Relaxed structures: Pb3Hf2SnO9

One point defect at a time was put into Pb3Hf2SnO9: Hf vacancy (site 1 of 2); Hf vacancy (site 2 of 2). The perfect cell has 30 atoms. Its lattice was held, and the atoms relaxed.

A neutral Hf vacancy (site 1 of 2) in Pb3Hf2SnO9 (P3m1), 30-atom cell, spin-polarized, relaxed in r2SCAN:
29
Lattice="5.8278 0 0 -2.9139 5.0471 0 0 0 14.4654" pbc="T T T"
Hf 0 0 0.071
O 0 1.749 1.089
O -1.399 4.173 1.089
O 1.399 4.173 1.089
Sn 0 3.365 2.314
Pb 2.914 1.682 2.398
O -1.36 2.579 3.62
O 1.36 2.579 3.62
O 0 4.935 3.62
Pb 0 0 3.845
Pb 0 3.365 5.589
O 1.104 0.637 5.857
O 4.724 0.637 5.857
O 2.914 3.772 5.857
Hf 0 0 7.629
O 0 1.741 8.482
O -1.406 4.177 8.482
O 1.406 4.177 8.482
Pb 2.914 1.682 8.959
Sn 0 3.365 9.708
O 2.914 0.064 10.782
O 1.512 2.492 10.782
O 4.316 2.492 10.782
Pb 0 0 11.255
Hf 2.914 1.682 12.171
O 1.387 0.801 13.16
O 4.441 0.801 13.16
O 2.914 3.446 13.16
Pb 0 3.365 13.579

A neutral Hf vacancy (site 1 of 2) in Pb3Hf2SnO9 (P3m1), 30-atom cell, spin-polarized, relaxed in PBEsol:
29
Lattice="5.8108 0 0 -2.9054 5.0323 0 0 0 14.4436" pbc="T T T"
Hf 0 0 0.07
O 0 1.743 1.088
O -1.396 4.161 1.088
O 1.396 4.161 1.088
Sn 0 3.355 2.326
Pb 2.905 1.677 2.376
O -1.36 2.57 3.636
O 1.36 2.57 3.636
O 0 4.925 3.636
Pb 0 0 3.842
Pb 0 3.355 5.577
O 1.104 0.637 5.842
O 4.707 0.637 5.842
O 2.905 3.758 5.842
Hf 0 0 7.598
O 0 1.736 8.461
O -1.402 4.164 8.461
O 1.402 4.164 8.461
Pb 2.905 1.677 8.936
Sn 0 3.355 9.694
O 2.905 0.067 10.768
O 1.511 2.483 10.768
O 4.3 2.483 10.768
Pb 0 0 11.229
Hf 2.905 1.677 12.153
O 1.382 0.798 13.141
O 4.429 0.798 13.141
O 2.905 3.437 13.141
Pb 0 3.355 13.566

A neutral Hf vacancy (site 2 of 2) in Pb3Hf2SnO9 (P3m1), 30-atom cell, spin-polarized, relaxed in r2SCAN:
29
Lattice="5.8278 0 0 -2.9139 5.0471 0 0 0 14.4654" pbc="T T T"
O 0 1.974 1.107
O -1.204 4.06 1.107
O 1.204 4.06 1.107
Pb 2.914 1.682 1.542
Sn 0 3.365 2.675
O 2.914 0.106 3.526
O 1.549 2.47 3.526
O 4.279 2.47 3.526
Pb 0 0 4.073
Hf 2.914 1.682 4.941
O 1.38 0.797 5.915
O 4.447 0.797 5.915
O 2.914 3.453 5.915
Pb 0 3.365 6.455
Hf 0 0 7.346
O 0 1.781 8.288
O -1.372 4.157 8.288
O 1.372 4.157 8.288
Pb 2.914 1.682 8.827
Sn 0 3.365 9.666
O 2.914 0.06 10.659
O 1.509 2.493 10.659
O 4.319 2.493 10.659
Hf 2.914 1.682 11.978
Pb 0 0 12.085
O 1.515 0.875 13.194
O 4.313 0.875 13.194
O 2.914 3.297 13.194
Pb 0 3.365 13.647

A neutral Hf vacancy (site 2 of 2) in Pb3Hf2SnO9 (P3m1), 30-atom cell, spin-polarized, relaxed in PBEsol:
29
Lattice="5.8108 0 0 -2.9054 5.0323 0 0 0 14.4436" pbc="T T T"
O 0 1.935 1.103
O -1.23 4.065 1.103
O 1.23 4.065 1.103
Pb 2.905 1.677 1.534
Sn 0 3.355 2.635
O 2.905 0.11 3.514
O 1.548 2.461 3.514
O 4.263 2.461 3.514
Pb 0 0 4.04
Hf 2.905 1.677 4.93
O 1.377 0.795 5.903
O 4.434 0.795 5.903
O 2.905 3.443 5.903
Pb 0 3.355 6.431
Hf 0 0 7.323
O 0 1.774 8.271
O -1.369 4.146 8.271
O 1.369 4.146 8.271
Pb 2.905 1.677 8.808
Sn 0 3.355 9.651
O 2.905 0.062 10.654
O 1.507 2.485 10.654
O 4.304 2.485 10.654
Hf 2.905 1.677 11.967
Pb 0 0 12.086
O 1.517 0.876 13.199
O 4.294 0.876 13.199
O 2.905 3.281 13.199
Pb 0 3.355 13.651
